Relaxed structures: Ga2S3

In Ga2S3, every Ga atom was replaced by Al or In. Each began in the structure of Ga2S3, and the atoms and the lattice relaxed within its symmetry.

Ga2S3 (Cm), relaxed in HSE06 (VASP):
{"group": "Cm", "cell": {"a": 16.172, "b": 3.68, "c": 9.003, "beta": 114.68}, "sites": [["Ga", "2a", 0.0004, 0, 0.0011], ["Ga", "2a", 0.0631, 0, 0.4228], ["Ga", "2a", 0.1413, 0.5, 0.8147], ["Ga", "2a", 0.2944, 0, 0.6827], ["S", "2a", 0.0318, 0.5, 0.558], ["S", "2a", 0.0934, 0.5, 0.0212], ["S", "2a", 0.2, 0, 0.4241], ["S", "2a", 0.237, 0, 0.8808], ["S", "2a", 0.3903, 0.5, 0.7345], ["S", "2a", 0.4431, 0.5, 0.1818]]}

Ga2S3 (Cm), relaxed in PBEsol (VASP):
{"group": "Cm", "cell": {"a": 15.899, "b": 3.646, "c": 8.893, "beta": 114.87}, "sites": [["Ga", "2a", 0.0007, 0, 0.0018], ["Ga", "2a", 0.0603, 0, 0.4218], ["Ga", "2a", 0.1423, 0.5, 0.8171], ["Ga", "2a", 0.2951, 0, 0.6806], ["S", "2a", 0.028, 0.5, 0.5589], ["S", "2a", 0.0979, 0.5, 0.0313], ["S", "2a", 0.1984, 0, 0.4184], ["S", "2a", 0.2412, 0, 0.8858], ["S", "2a", 0.3935, 0.5, 0.7285], ["S", "2a", 0.4375, 0.5, 0.1776]]}

Al2S3 (Cm), relaxed in HSE06 (VASP):
{"group": "Cm", "cell": {"a": 16.211, "b": 3.664, "c": 8.991, "beta": 115.05}, "sites": [["Al", "2a", 0.002, 0, 0.0023], ["Al", "2a", 0.0633, 0, 0.4249], ["Al", "2a", 0.1418, 0.5, 0.8143], ["Al", "2a", 0.2944, 0, 0.6831], ["S", "2a", 0.0336, 0.5, 0.5576], ["S", "2a", 0.0911, 0.5, 0.0137], ["S", "2a", 0.199, 0, 0.4277], ["S", "2a", 0.2346, 0, 0.8759], ["S", "2a", 0.388, 0.5, 0.74], ["S", "2a", 0.4469, 0.5, 0.182]]}

Al2S3 (Cm), relaxed in PBEsol (VASP):
{"group": "Cm", "cell": {"a": 15.94, "b": 3.642, "c": 8.912, "beta": 115.33}, "sites": [["Al", "2a", 0.0032, 0, 0.0053], ["Al", "2a", 0.0601, 0, 0.4238], ["Al", "2a", 0.1426, 0.5, 0.8163], ["Al", "2a", 0.2954, 0, 0.6803], ["S", "2a", 0.029, 0.5, 0.558], ["S", "2a", 0.0965, 0.5, 0.0249], ["S", "2a", 0.1971, 0, 0.421], ["S", "2a", 0.2386, 0, 0.8797], ["S", "2a", 0.392, 0.5, 0.7348], ["S", "2a", 0.4403, 0.5, 0.1776]]}

Al2S3 (Cm), relaxed in r2SCAN (VASP):
{"group": "Cm", "cell": {"a": 16.085, "b": 3.667, "c": 8.966, "beta": 114.98}, "sites": [["Al", "2a", 0.0021, 0, 0.0033], ["Al", "2a", 0.0618, 0, 0.4245], ["Al", "2a", 0.1425, 0.5, 0.816], ["Al", "2a", 0.2952, 0, 0.6812], ["S", "2a", 0.0329, 0.5, 0.5587], ["S", "2a", 0.0921, 0.5, 0.017], ["S", "2a", 0.1984, 0, 0.4257], ["S", "2a", 0.2357, 0, 0.8758], ["S", "2a", 0.3894, 0.5, 0.7385], ["S", "2a", 0.4446, 0.5, 0.181]]}

In2S3 (Cm), relaxed in HSE06 (VASP):
{"group": "Cm", "cell": {"a": 16.997, "b": 3.975, "c": 9.738, "beta": 114.73}, "sites": [["In", "2a", 0.0022, 0, 0.0092], ["In", "2a", 0.0569, 0, 0.4232], ["In", "2a", 0.1426, 0.5, 0.8172], ["In", "2a", 0.2982, 0, 0.6751], ["S", "2a", 0.0277, 0.5, 0.5606], ["S", "2a", 0.0978, 0.5, 0.0287], ["S", "2a", 0.1971, 0, 0.418], ["S", "2a", 0.2401, 0, 0.8756], ["S", "2a", 0.397, 0.5, 0.7352], ["S", "2a", 0.4351, 0.5, 0.179]]}

In2S3 (Cm), relaxed in PBEsol (VASP):
{"group": "Cm", "cell": {"a": 16.436, "b": 3.936, "c": 9.616, "beta": 115.31}, "sites": [["In", "2a", 0.0043, 0, 0.0137], ["In", "2a", 0.0511, 0, 0.4212], ["In", "2a", 0.143, 0.5, 0.8194], ["In", "2a", 0.3002, 0, 0.672], ["S", "2a", 0.0199, 0.5, 0.56], ["S", "2a", 0.1066, 0.5, 0.0445], ["S", "2a", 0.1944, 0, 0.4095], ["S", "2a", 0.2461, 0, 0.8809], ["S", "2a", 0.4041, 0.5, 0.7302], ["S", "2a", 0.4251, 0.5, 0.1703]]}

In2S3 (Cm), relaxed in r2SCAN (VASP):
{"group": "Cm", "cell": {"a": 16.569, "b": 3.978, "c": 9.747, "beta": 114.9}, "sites": [["In", "2a", 0.0037, 0, 0.0145], ["In", "2a", 0.0532, 0, 0.422], ["In", "2a", 0.1416, 0.5, 0.8172], ["In", "2a", 0.3005, 0, 0.6722], ["S", "2a", 0.0229, 0.5, 0.5591], ["S", "2a", 0.1029, 0.5, 0.0371], ["S", "2a", 0.1967, 0, 0.4139], ["S", "2a", 0.2421, 0, 0.8742], ["S", "2a", 0.4024, 0.5, 0.7359], ["S", "2a", 0.4288, 0.5, 0.1756]]}

Al2S3 (Cm), held on the lattice of Ga2S3, relaxed in HSE06 (VASP):
{"group": "Cm", "cell": {"a": 16.181, "b": 3.682, "c": 9.006, "beta": 114.68}, "sites": [["Al", "2a", 0.0015, 0, 0.0022], ["Al", "2a", 0.0641, 0, 0.4252], ["Al", "2a", 0.1413, 0.5, 0.8132], ["Al", "2a", 0.2945, 0, 0.6831], ["S", "2a", 0.0343, 0.5, 0.5573], ["S", "2a", 0.0899, 0.5, 0.0121], ["S", "2a", 0.2002, 0, 0.4286], ["S", "2a", 0.2336, 0, 0.8745], ["S", "2a", 0.3878, 0.5, 0.7414], ["S", "2a", 0.4476, 0.5, 0.1841]]}

Al2S3 (Cm), held on the lattice of Ga2S3, relaxed in PBEsol (VASP):
{"group": "Cm", "cell": {"a": 15.898, "b": 3.646, "c": 8.894, "beta": 114.87}, "sites": [["Al", "2a", 0.0022, 0, 0.0049], ["Al", "2a", 0.0606, 0, 0.4239], ["Al", "2a", 0.1425, 0.5, 0.8162], ["Al", "2a", 0.2955, 0, 0.6792], ["S", "2a", 0.0296, 0.5, 0.5586], ["S", "2a", 0.0956, 0.5, 0.0246], ["S", "2a", 0.198, 0, 0.4205], ["S", "2a", 0.2384, 0, 0.8793], ["S", "2a", 0.392, 0.5, 0.7348], ["S", "2a", 0.4403, 0.5, 0.1797]]}

Al2S3 (Cm), held on the lattice of Ga2S3, relaxed in r2SCAN (VASP):
{"group": "Cm", "cell": {"a": 16.041, "b": 3.676, "c": 8.974, "beta": 114.57}, "sites": [["Al", "2a", 0.0015, 0, 0.0033], ["Al", "2a", 0.0624, 0, 0.4246], ["Al", "2a", 0.142, 0.5, 0.8151], ["Al", "2a", 0.2953, 0, 0.6808], ["S", "2a", 0.0334, 0.5, 0.5587], ["S", "2a", 0.0912, 0.5, 0.0158], ["S", "2a", 0.1995, 0, 0.4261], ["S", "2a", 0.235, 0, 0.8746], ["S", "2a", 0.3894, 0.5, 0.7396], ["S", "2a", 0.445, 0.5, 0.1831]]}
